Relaxed structures: LaOCl

In LaOCl, every O atom was replaced by S or Te. Each began in the structure of LaOCl, and the atoms and the lattice relaxed within its symmetry.

LaOCl (P4/nmm), relaxed in r2SCAN (VASP):
{"group": "P4/nmm", "origin": 2, "cell": {"a": 4.114, "c": 6.939}, "sites": [["Cl", "2c", 0.25, 0.25, 0.3685], ["La", "2c", 0.25, 0.25, 0.8256], ["O", "2a", 0.25, 0.75, 0]]}

LaSCl (P4/nmm), unstable to distortion according to a learned potential, relaxed in r2SCAN (VASP):
{"group": "P4/nmm", "origin": 2, "cell": {"a": 4.839, "c": 7.052}, "sites": [["Cl", "2c", 0.25, 0.25, 0.3915], ["La", "2c", 0.25, 0.25, 0.7937], ["S", "2a", 0.25, 0.75, 0]]}

LaSCl (P4/nmm), unstable to distortion according to a learned potential, relaxed in PBEsol (VASP):
{"group": "P4/nmm", "origin": 2, "cell": {"a": 4.729, "c": 7.013}, "sites": [["Cl", "2c", 0.25, 0.25, 0.3873], ["La", "2c", 0.25, 0.25, 0.7898], ["S", "2a", 0.25, 0.75, 0]]}
